Relaxed structures: TaPd2

In TaPd2, one Pd atom in 18 was replaced by Fe, Sb or Pb. All runs used one cell of 27 atoms, in which the atoms and the lattice relaxed.

Fe substituting for Pd in TaPd2 (Immm), 1 in 18, spin-polarized, relaxed in r2SCAN:
{"group": "Imm2", "cell": {"a": 8.562, "b": 11.569, "c": 8.435}, "sites": [["Fe", "2b", 0, 0.5, 0.335], ["Pd", "2b", 0, 0.5, 0.0053], ["Pd", "4c", 0.1663, 0, 0.5003], ["Pd", "4c", 0.1707, 0, 0.8291], ["Pd", "4d", 0, 0.165, 0.0007], ["Pd", "4d", 0, 0.1663, 0.332], ["Pd", "8e", 0.1629, 0.3375, 0.4996], ["Pd", "8e", 0.1671, 0.3317, 0.833], ["Ta", "2b", 0, 0.5, 0.675], ["Ta", "4c", 0.1675, 0, 0.1673], ["Ta", "4d", 0, 0.1665, 0.665], ["Ta", "8e", 0.1653, 0.3328, 0.1664]]}

Fe substituting for Pd in TaPd2 (Immm), 1 in 18, spin-polarized, relaxed in PBEsol:
{"group": "Imm2", "cell": {"a": 8.526, "b": 11.473, "c": 8.374}, "sites": [["Fe", "2b", 0, 0.5, 0.3302], ["Pd", "2b", 0, 0.5, 0.0003], ["Pd", "4c", 0.1647, 0, 0.5011], ["Pd", "4c", 0.1675, 0, 0.8328], ["Pd", "4d", 0, 0.1673, 0.3322], ["Pd", "4d", 0, 0.1677, 0.0021], ["Pd", "8e", 0.1641, 0.3362, 0.4997], ["Pd", "8e", 0.1676, 0.3327, 0.8316], ["Ta", "2b", 0, 0.5, 0.6658], ["Ta", "4c", 0.1664, 0, 0.1671], ["Ta", "4d", 0, 0.1675, 0.6666], ["Ta", "8e", 0.1641, 0.3369, 0.1686]]}

Sb substituting for Pd in TaPd2 (Immm), 1 in 18, relaxed in r2SCAN:
{"group": "Imm2", "cell": {"a": 8.533, "b": 11.807, "c": 8.451}, "sites": [["Pd", "2b", 0, 0.5, 0.0017], ["Pd", "4c", 0.1679, 0, 0.8273], ["Pd", "4c", 0.1692, 0, 0.4999], ["Pd", "4d", 0, 0.1609, 0.0003], ["Pd", "4d", 0, 0.1649, 0.3328], ["Pd", "8e", 0.1662, 0.3299, 0.8338], ["Pd", "8e", 0.1666, 0.3348, 0.5029], ["Sb", "2b", 0, 0.5, 0.3367], ["Ta", "2b", 0, 0.5, 0.6878], ["Ta", "4c", 0.1676, 0, 0.1696], ["Ta", "4d", 0, 0.1628, 0.6655], ["Ta", "8e", 0.1705, 0.3249, 0.159]]}

Sb substituting for Pd in TaPd2 (Immm), 1 in 18, relaxed in PBEsol:
{"group": "Imm2", "cell": {"a": 8.474, "b": 11.768, "c": 8.388}, "sites": [["Pd", "2b", 0, 0.5, 0.0024], ["Pd", "4c", 0.1675, 0, 0.8278], ["Pd", "4c", 0.1688, 0, 0.5002], ["Pd", "4d", 0, 0.1617, 0], ["Pd", "4d", 0, 0.1653, 0.3328], ["Pd", "8e", 0.1663, 0.3305, 0.8335], ["Pd", "8e", 0.1667, 0.3347, 0.5026], ["Sb", "2b", 0, 0.5, 0.3371], ["Ta", "2b", 0, 0.5, 0.6873], ["Ta", "4c", 0.167, 0, 0.1691], ["Ta", "4d", 0, 0.1632, 0.6656], ["Ta", "8e", 0.1705, 0.3252, 0.1594]]}

Pb substituting for Pd in TaPd2 (Immm), 1 in 18, relaxed in r2SCAN:
{"group": "Imm2", "cell": {"a": 8.563, "b": 11.789, "c": 8.473}, "sites": [["Pb", "2b", 0, 0.5, 0.338], ["Pd", "2b", 0, 0.5, 0.003], ["Pd", "4c", 0.1646, 0, 0.827], ["Pd", "4c", 0.1686, 0, 0.4999], ["Pd", "4d", 0, 0.162, 0.0004], ["Pd", "4d", 0, 0.1655, 0.3322], ["Pd", "8e", 0.1663, 0.3305, 0.8337], ["Pd", "8e", 0.1677, 0.3343, 0.5033], ["Ta", "2b", 0, 0.5, 0.6888], ["Ta", "4c", 0.1671, 0, 0.1692], ["Ta", "4d", 0, 0.1635, 0.6651], ["Ta", "8e", 0.1721, 0.3246, 0.1587]]}

Pb substituting for Pd in TaPd2 (Immm), 1 in 18, relaxed in PBEsol:
{"group": "Imm2", "cell": {"a": 8.501, "b": 11.756, "c": 8.408}, "sites": [["Pb", "2b", 0, 0.5, 0.3384], ["Pd", "2b", 0, 0.5, 0.0034], ["Pd", "4c", 0.1643, 0, 0.8275], ["Pd", "4c", 0.1684, 0, 0.5001], ["Pd", "4d", 0, 0.1626, 0.0001], ["Pd", "4d", 0, 0.1657, 0.3322], ["Pd", "8e", 0.1663, 0.3309, 0.8335], ["Pd", "8e", 0.1678, 0.3341, 0.5029], ["Ta", "2b", 0, 0.5, 0.6884], ["Ta", "4c", 0.1668, 0, 0.1687], ["Ta", "4d", 0, 0.1638, 0.6651], ["Ta", "8e", 0.1718, 0.3249, 0.1591]]}

Pb substituting for Pd in TaPd2 (Immm), 1 in 18, relaxed in HSE06:
{"group": "Imm2", "cell": {"a": 8.577, "b": 11.738, "c": 8.462}, "sites": [["Pb", "2b", 0, 0.5, 0.3377], ["Pd", "2b", 0, 0.5, 0.0041], ["Pd", "4c", 0.1654, 0, 0.8267], ["Pd", "4c", 0.1687, 0, 0.4999], ["Pd", "4d", 0, 0.1614, 0.0007], ["Pd", "4d", 0, 0.1651, 0.3317], ["Pd", "8e", 0.1662, 0.3301, 0.8338], ["Pd", "8e", 0.1671, 0.3348, 0.5031], ["Ta", "2b", 0, 0.5, 0.69], ["Ta", "4c", 0.1679, 0, 0.1694], ["Ta", "4d", 0, 0.1631, 0.6649], ["Ta", "8e", 0.1729, 0.3241, 0.1584]]}
